Relaxed structures: RhTe6Cl3

In RhTe6Cl3, one Cl atom in 12 was replaced by S, Se or Br. All runs used one cell of 40 atoms, in which the atoms and the lattice relaxed.

RhTe6Cl3 (R-3c), relaxed in r2SCAN+D3(BJ) (our DFT code):
{"group": "R-3c", "cell": {"a": 14.4, "c": 9.705}, "sites": [["Cl", "18e", 0, 0.268, 0.75], ["Rh", "6a", 0, 0, 0.25], ["Te", "36f", 0.0784, 0.1765, 0.094]]}

RhTe6Cl3 (R-3c), relaxed in rVV10 (our DFT code):
{"group": "R-3c", "cell": {"a": 14.45, "c": 9.91}, "sites": [["Cl", "18e", 0, 0.2729, 0.75], ["Rh", "6a", 0, 0, 0.25], ["Te", "36f", 0.0797, 0.179, 0.094]]}

RhTe6Cl3 (R-3c), relaxed in vdW-DF3-opt1 (Quantum ESPRESSO):
{"group": "R-3c", "cell": {"a": 14.303, "c": 9.719}, "sites": [["Cl", "18e", 0, 0.2709, 0.75], ["Rh", "6a", 0, 0, 0.25], ["Te", "36f", 0.0794, 0.1788, 0.0949]]}

RhTe6Cl3 (R-3c), relaxed in r2SCAN+D3(BJ)-ATM (our DFT code):
{"group": "R-3c", "cell": {"a": 14.452, "c": 9.721}, "sites": [["Cl", "18e", 0, 0.2671, 0.75], ["Rh", "6a", 0, 0, 0.25], ["Te", "36f", 0.0783, 0.1759, 0.0939]]}

RhTe6Cl3 (R-3c), relaxed in HSE06+D3(BJ) (our DFT code):
{"group": "R-3c", "cell": {"a": 14.074, "c": 9.507}, "sites": [["Cl", "18e", 0, 0.2705, 0.75], ["Rh", "6a", 0, 0, 0.25], ["Te", "36f", 0.0783, 0.1793, 0.0936]]}

S substituting for Cl in RhTe6Cl3 (R-3c), 1 in 12, spin-polarized, relaxed in r2SCAN+D3(BJ) (our DFT code):
{"group": "C2", "cell": {"a": 15.585, "b": 14.407, "c": 10.334, "beta": 95.39}, "sites": [["Cl", "2b", 0, 0.3889, 0.5], ["Cl", "4c", 0.1144, 0.2565, 0.9742], ["Cl", "4c", 0.1224, 0.7513, 0.461], ["Cl", "4c", 0.132, 0.9914, 0.7772], ["Cl", "4c", 0.1347, 0.4902, 0.2713], ["Cl", "4c", 0.2453, 0.3599, 0.7497], ["Rh", "2a", 0, 0.6278, 0], ["Rh", "2b", 0, 0.125, 0.5], ["Rh", "4c", 0.2489, 0.6258, 0.7498], ["S", "2a", 0, 0.8821, 0], ["Te", "4c", 0.0299, 0.7626, 0.8342], ["Te", "4c", 0.0316, 0.2521, 0.3216], ["Te", "4c", 0.0389, 0.491, 0.8398], ["Te", "4c", 0.0419, 0.9881, 0.3431], ["Te", "4c", 0.087, 0.1155, 0.1456], ["Te", "4c", 0.0871, 0.6119, 0.6417], ["Te", "4c", 0.1632, 0.1344, 0.6045], ["Te", "4c", 0.1635, 0.6363, 0.1044], ["Te", "4c", 0.2104, 0.7622, 0.908], ["Te", "4c", 0.2116, 0.2611, 0.4108], ["Te", "4c", 0.2173, 0.4992, 0.9277], ["Te", "4c", 0.2209, 0.9986, 0.4293]]}

S substituting for Cl in RhTe6Cl3 (R-3c), 1 in 12, spin-polarized, relaxed in rVV10 (our DFT code):
{"group": "C2", "cell": {"a": 16.333, "b": 14.735, "c": 9.941, "beta": 96.52}, "sites": [["Cl", "2b", 0, 0.3878, 0.5], ["Cl", "4c", 0.115, 0.2567, 0.952], ["Cl", "4c", 0.121, 0.7525, 0.4415], ["Cl", "4c", 0.1309, 0.9926, 0.7998], ["Cl", "4c", 0.1357, 0.485, 0.2837], ["Cl", "4c", 0.2458, 0.3617, 0.7474], ["Rh", "2a", 0, 0.6276, 0], ["Rh", "2b", 0, 0.1263, 0.5], ["Rh", "4c", 0.2492, 0.6255, 0.7494], ["S", "2a", 0, 0.8809, 0], ["Te", "4c", 0.0333, 0.7621, 0.827], ["Te", "4c", 0.036, 0.2522, 0.3137], ["Te", "4c", 0.0403, 0.4921, 0.8336], ["Te", "4c", 0.0428, 0.9896, 0.3373], ["Te", "4c", 0.0916, 0.1157, 0.1305], ["Te", "4c", 0.0918, 0.6119, 0.6253], ["Te", "4c", 0.1586, 0.1354, 0.6197], ["Te", "4c", 0.1589, 0.6354, 0.1184], ["Te", "4c", 0.2086, 0.761, 0.9134], ["Te", "4c", 0.2098, 0.2605, 0.4163], ["Te", "4c", 0.2131, 0.4996, 0.9341], ["Te", "4c", 0.2163, 0.9992, 0.4372]]}

S substituting for Cl in RhTe6Cl3 (R-3c), 1 in 12, spin-polarized, relaxed in r2SCAN+D3(BJ)-ATM (our DFT code):
{"group": "C2", "cell": {"a": 15.615, "b": 14.459, "c": 10.366, "beta": 95.32}, "sites": [["Cl", "2b", 0, 0.3882, 0.5], ["Cl", "4c", 0.1147, 0.2562, 0.9752], ["Cl", "4c", 0.123, 0.7507, 0.4615], ["Cl", "4c", 0.1316, 0.9916, 0.7763], ["Cl", "4c", 0.1342, 0.4908, 0.2707], ["Cl", "4c", 0.2453, 0.3607, 0.7497], ["Rh", "2a", 0, 0.6278, 0], ["Rh", "2b", 0, 0.125, 0.5], ["Rh", "4c", 0.2489, 0.6258, 0.7497], ["S", "2a", 0, 0.8813, 0], ["Te", "4c", 0.03, 0.7623, 0.8347], ["Te", "4c", 0.0317, 0.2518, 0.3222], ["Te", "4c", 0.039, 0.4916, 0.8399], ["Te", "4c", 0.0418, 0.9886, 0.3432], ["Te", "4c", 0.0872, 0.1158, 0.1463], ["Te", "4c", 0.0873, 0.612, 0.6423], ["Te", "4c", 0.163, 0.1341, 0.6039], ["Te", "4c", 0.1634, 0.6361, 0.1037], ["Te", "4c", 0.2103, 0.7617, 0.9078], ["Te", "4c", 0.2117, 0.2606, 0.4109], ["Te", "4c", 0.2172, 0.4995, 0.9271], ["Te", "4c", 0.2207, 0.999, 0.4288]]}

Se substituting for Cl in RhTe6Cl3 (R-3c), 1 in 12, relaxed in r2SCAN+D3(BJ) (our DFT code):
{"group": "C2", "cell": {"a": 15.613, "b": 14.465, "c": 10.314, "beta": 95.43}, "sites": [["Cl", "2b", 0, 0.3891, 0.5], ["Cl", "4c", 0.1144, 0.2568, 0.9748], ["Cl", "4c", 0.1234, 0.7493, 0.4595], ["Cl", "4c", 0.1329, 0.9919, 0.7764], ["Cl", "4c", 0.1342, 0.4905, 0.2713], ["Cl", "4c", 0.2446, 0.3605, 0.7491], ["Rh", "2a", 0, 0.6275, 0], ["Rh", "2b", 0, 0.1255, 0.5], ["Rh", "4c", 0.2493, 0.6253, 0.7497], ["Se", "2a", 0, 0.8903, 0], ["Te", "4c", 0.0306, 0.7603, 0.8306], ["Te", "4c", 0.0319, 0.2524, 0.3219], ["Te", "4c", 0.0393, 0.491, 0.8401], ["Te", "4c", 0.0416, 0.9888, 0.3432], ["Te", "4c", 0.087, 0.1166, 0.1454], ["Te", "4c", 0.088, 0.61, 0.6406], ["Te", "4c", 0.1629, 0.1345, 0.6047], ["Te", "4c", 0.1633, 0.636, 0.1046], ["Te", "4c", 0.2101, 0.7613, 0.9073], ["Te", "4c", 0.2119, 0.2607, 0.411], ["Te", "4c", 0.2175, 0.4992, 0.928], ["Te", "4c", 0.2204, 0.9989, 0.4296]]}

Se substituting for Cl in RhTe6Cl3 (R-3c), 1 in 12, relaxed in rVV10 (our DFT code):
{"group": "C2", "cell": {"a": 16.323, "b": 14.768, "c": 9.974, "beta": 96.53}, "sites": [["Cl", "2b", 0, 0.3887, 0.5], ["Cl", "4c", 0.1151, 0.2564, 0.9534], ["Cl", "4c", 0.1215, 0.7508, 0.4414], ["Cl", "4c", 0.1319, 0.9932, 0.7974], ["Cl", "4c", 0.1355, 0.4857, 0.2831], ["Cl", "4c", 0.245, 0.3617, 0.7466], ["Rh", "2a", 0, 0.6275, 0], ["Rh", "2b", 0, 0.1273, 0.5], ["Rh", "4c", 0.2495, 0.6249, 0.7491], ["Se", "2a", 0, 0.8893, 0], ["Te", "4c", 0.0339, 0.7597, 0.8236], ["Te", "4c", 0.0361, 0.2529, 0.3144], ["Te", "4c", 0.0404, 0.4919, 0.8344], ["Te", "4c", 0.0425, 0.9904, 0.3384], ["Te", "4c", 0.0914, 0.1165, 0.1319], ["Te", "4c", 0.0924, 0.6099, 0.6251], ["Te", "4c", 0.1589, 0.1357, 0.6186], ["Te", "4c", 0.1592, 0.6351, 0.1173], ["Te", "4c", 0.2086, 0.7602, 0.9123], ["Te", "4c", 0.2103, 0.2603, 0.4157], ["Te", "4c", 0.2135, 0.4992, 0.9337], ["Te", "4c", 0.2163, 0.9992, 0.4373]]}

Se substituting for Cl in RhTe6Cl3 (R-3c), 1 in 12, relaxed in r2SCAN+D3(BJ)-ATM (our DFT code):
{"group": "C2", "cell": {"a": 15.657, "b": 14.525, "c": 10.332, "beta": 95.36}, "sites": [["Cl", "2b", 0, 0.3882, 0.5], ["Cl", "4c", 0.1149, 0.2563, 0.9753], ["Cl", "4c", 0.1242, 0.7485, 0.4593], ["Cl", "4c", 0.1324, 0.9922, 0.776], ["Cl", "4c", 0.1337, 0.4911, 0.271], ["Cl", "4c", 0.2446, 0.3615, 0.7491], ["Rh", "2a", 0, 0.6276, 0], ["Rh", "2b", 0, 0.1255, 0.5], ["Rh", "4c", 0.2493, 0.6254, 0.7496], ["Se", "2a", 0, 0.8893, 0], ["Te", "4c", 0.0308, 0.7599, 0.831], ["Te", "4c", 0.0321, 0.252, 0.3223], ["Te", "4c", 0.0394, 0.4917, 0.84], ["Te", "4c", 0.0417, 0.9894, 0.3431], ["Te", "4c", 0.0874, 0.1168, 0.1457], ["Te", "4c", 0.0883, 0.6101, 0.6407], ["Te", "4c", 0.1625, 0.1342, 0.6045], ["Te", "4c", 0.163, 0.6358, 0.1042], ["Te", "4c", 0.2099, 0.7607, 0.9072], ["Te", "4c", 0.2118, 0.26, 0.4112], ["Te", "4c", 0.2172, 0.4996, 0.9275], ["Te", "4c", 0.2201, 0.9993, 0.4293]]}

Se substituting for Cl in RhTe6Cl3 (R-3c), 1 in 12, relaxed in HSE06+D3(BJ) (our DFT code):
{"group": "C2", "cell": {"a": 15.121, "b": 14.051, "c": 10.249, "beta": 95.51}, "sites": [["Cl", "2b", 0, 0.3922, 0.5], ["Cl", "4c", 0.1128, 0.2578, 0.9758], ["Cl", "4c", 0.1197, 0.7531, 0.4637], ["Cl", "4c", 0.1348, 0.99, 0.7746], ["Cl", "4c", 0.1365, 0.4887, 0.2706], ["Cl", "4c", 0.2446, 0.3561, 0.7496], ["Rh", "2a", 0, 0.6278, 0], ["Rh", "2b", 0, 0.125, 0.5], ["Rh", "4c", 0.2497, 0.6253, 0.7502], ["Se", "2a", 0, 0.8953, 0], ["Te", "4c", 0.0283, 0.7627, 0.8297], ["Te", "4c", 0.0285, 0.254, 0.3203], ["Te", "4c", 0.0384, 0.4875, 0.8414], ["Te", "4c", 0.0414, 0.9848, 0.345], ["Te", "4c", 0.0829, 0.1137, 0.1467], ["Te", "4c", 0.0845, 0.6093, 0.6422], ["Te", "4c", 0.1667, 0.1359, 0.6033], ["Te", "4c", 0.1669, 0.6379, 0.1035], ["Te", "4c", 0.2115, 0.765, 0.9069], ["Te", "4c", 0.212, 0.2641, 0.4088], ["Te", "4c", 0.2203, 0.4972, 0.9296], ["Te", "4c", 0.2239, 0.9968, 0.4305]]}

Br substituting for Cl in RhTe6Cl3 (R-3c), 1 in 12, relaxed in r2SCAN+D3(BJ) (our DFT code):
{"group": "C2", "cell": {"a": 15.362, "b": 14.448, "c": 10.57, "beta": 95.24}, "sites": [["Br", "2a", 0, 0.8997, 0], ["Cl", "2b", 0, 0.3937, 0.5], ["Cl", "4c", 0.1159, 0.757, 0.4816], ["Cl", "4c", 0.1162, 0.2594, 0.9836], ["Cl", "4c", 0.1338, 0.4912, 0.2674], ["Cl", "4c", 0.1352, 0.9915, 0.7657], ["Cl", "4c", 0.2497, 0.8574, 0.2504], ["Rh", "2a", 0, 0.624, 0], ["Rh", "2b", 0, 0.1261, 0.5], ["Rh", "4c", 0.2499, 0.1246, 0.2505], ["Te", "4c", 0.0284, 0.7503, 0.8221], ["Te", "4c", 0.0291, 0.2534, 0.3248], ["Te", "4c", 0.0384, 0.989, 0.3442], ["Te", "4c", 0.0389, 0.4873, 0.8439], ["Te", "4c", 0.0833, 0.1166, 0.1528], ["Te", "4c", 0.0839, 0.6129, 0.6511], ["Te", "4c", 0.1667, 0.6341, 0.0973], ["Te", "4c", 0.1667, 0.1352, 0.598], ["Te", "4c", 0.2107, 0.7612, 0.9053], ["Te", "4c", 0.212, 0.2621, 0.4065], ["Te", "4c", 0.2208, 0.9979, 0.4265], ["Te", "4c", 0.2217, 0.4972, 0.9253]]}

Br substituting for Cl in RhTe6Cl3 (R-3c), 1 in 12, relaxed in rVV10 (our DFT code):
{"group": "C2", "cell": {"a": 15.569, "b": 14.48, "c": 10.724, "beta": 96.2}, "sites": [["Br", "2a", 0, 0.9048, 0], ["Cl", "2b", 0, 0.3996, 0.5], ["Cl", "4c", 0.113, 0.7598, 0.4779], ["Cl", "4c", 0.1134, 0.2622, 0.9799], ["Cl", "4c", 0.1366, 0.4885, 0.271], ["Cl", "4c", 0.1381, 0.9881, 0.7685], ["Cl", "4c", 0.2496, 0.8519, 0.2505], ["Rh", "2a", 0, 0.6238, 0], ["Rh", "2b", 0, 0.1263, 0.5], ["Rh", "4c", 0.2499, 0.1247, 0.2506], ["Te", "4c", 0.0272, 0.752, 0.8213], ["Te", "4c", 0.0281, 0.2557, 0.3245], ["Te", "4c", 0.0375, 0.9872, 0.3436], ["Te", "4c", 0.0381, 0.4851, 0.843], ["Te", "4c", 0.0814, 0.117, 0.1518], ["Te", "4c", 0.0821, 0.6128, 0.6496], ["Te", "4c", 0.1685, 0.6339, 0.0986], ["Te", "4c", 0.1686, 0.1354, 0.5993], ["Te", "4c", 0.2115, 0.7632, 0.9062], ["Te", "4c", 0.213, 0.2642, 0.4075], ["Te", "4c", 0.2219, 0.996, 0.4272], ["Te", "4c", 0.2229, 0.4951, 0.9258]]}

Br substituting for Cl in RhTe6Cl3 (R-3c), 1 in 12, relaxed in vdW-DF3-opt1 (Quantum ESPRESSO):
{"group": "C2", "cell": {"a": 15.281, "b": 14.302, "c": 10.618, "beta": 95.77}, "sites": [["Br", "2a", 0, 0.9037, 0], ["Cl", "2b", 0, 0.398, 0.5], ["Cl", "4c", 0.1135, 0.7591, 0.4816], ["Cl", "4c", 0.1139, 0.2617, 0.9836], ["Cl", "4c", 0.1362, 0.489, 0.2674], ["Cl", "4c", 0.1374, 0.9891, 0.7656], ["Cl", "4c", 0.2496, 0.8534, 0.2506], ["Rh", "2a", 0, 0.6238, 0], ["Rh", "2b", 0, 0.126, 0.5], ["Rh", "4c", 0.2498, 0.1247, 0.2505], ["Te", "4c", 0.0263, 0.752, 0.8224], ["Te", "4c", 0.027, 0.2555, 0.3254], ["Te", "4c", 0.037, 0.9868, 0.3444], ["Te", "4c", 0.0376, 0.485, 0.8441], ["Te", "4c", 0.0814, 0.1167, 0.1524], ["Te", "4c", 0.0822, 0.6128, 0.6504], ["Te", "4c", 0.1685, 0.634, 0.0978], ["Te", "4c", 0.1685, 0.1353, 0.5985], ["Te", "4c", 0.212, 0.7634, 0.905], ["Te", "4c", 0.2134, 0.2643, 0.4062], ["Te", "4c", 0.2228, 0.9959, 0.4261], ["Te", "4c", 0.2238, 0.4952, 0.9248]]}

Br substituting for Cl in RhTe6Cl3 (R-3c), 1 in 12, relaxed in r2SCAN+D3(BJ)-ATM (our DFT code):
{"group": "C2", "cell": {"a": 15.39, "b": 14.498, "c": 10.61, "beta": 95.14}, "sites": [["Br", "2a", 0, 0.8991, 0], ["Cl", "2b", 0, 0.3929, 0.5], ["Cl", "4c", 0.1162, 0.7566, 0.4828], ["Cl", "4c", 0.1165, 0.2589, 0.9847], ["Cl", "4c", 0.1335, 0.4915, 0.266], ["Cl", "4c", 0.1348, 0.992, 0.7646], ["Cl", "4c", 0.2498, 0.8582, 0.2505], ["Rh", "2a", 0, 0.624, 0], ["Rh", "2b", 0, 0.126, 0.5], ["Rh", "4c", 0.2499, 0.1246, 0.2505], ["Te", "4c", 0.0286, 0.75, 0.8228], ["Te", "4c", 0.0292, 0.253, 0.3254], ["Te", "4c", 0.0384, 0.9895, 0.3444], ["Te", "4c", 0.0388, 0.4878, 0.8441], ["Te", "4c", 0.0834, 0.1167, 0.1537], ["Te", "4c", 0.0841, 0.6132, 0.652], ["Te", "4c", 0.1665, 0.1351, 0.5972], ["Te", "4c", 0.1665, 0.6339, 0.0964], ["Te", "4c", 0.2108, 0.7606, 0.9051], ["Te", "4c", 0.212, 0.2615, 0.4063], ["Te", "4c", 0.2207, 0.9983, 0.4259], ["Te", "4c", 0.2216, 0.4975, 0.9246]]}

Br substituting for Cl in RhTe6Cl3 (R-3c), 1 in 12, relaxed in HSE06+D3(BJ) (our DFT code):
{"group": "C2", "cell": {"a": 14.96, "b": 14.086, "c": 10.422, "beta": 95.49}, "sites": [["Br", "2a", 0, 0.9028, 0], ["Cl", "2b", 0, 0.3974, 0.5], ["Cl", "4c", 0.1139, 0.7594, 0.482], ["Cl", "4c", 0.1143, 0.2615, 0.9835], ["Cl", "4c", 0.1356, 0.4893, 0.2675], ["Cl", "4c", 0.1374, 0.9888, 0.7648], ["Cl", "4c", 0.2495, 0.8539, 0.2502], ["Rh", "2a", 0, 0.6239, 0], ["Rh", "2b", 0, 0.1258, 0.5], ["Rh", "4c", 0.2498, 0.1249, 0.2505], ["Te", "4c", 0.0259, 0.7517, 0.8201], ["Te", "4c", 0.0265, 0.2549, 0.3231], ["Te", "4c", 0.0381, 0.9857, 0.3447], ["Te", "4c", 0.0387, 0.4841, 0.8444], ["Te", "4c", 0.0802, 0.1153, 0.1527], ["Te", "4c", 0.0811, 0.6115, 0.6508], ["Te", "4c", 0.1696, 0.6357, 0.0976], ["Te", "4c", 0.1696, 0.1366, 0.5982], ["Te", "4c", 0.2109, 0.7645, 0.9047], ["Te", "4c", 0.2122, 0.2653, 0.4058], ["Te", "4c", 0.2232, 0.9963, 0.4282], ["Te", "4c", 0.2242, 0.4958, 0.9272]]}
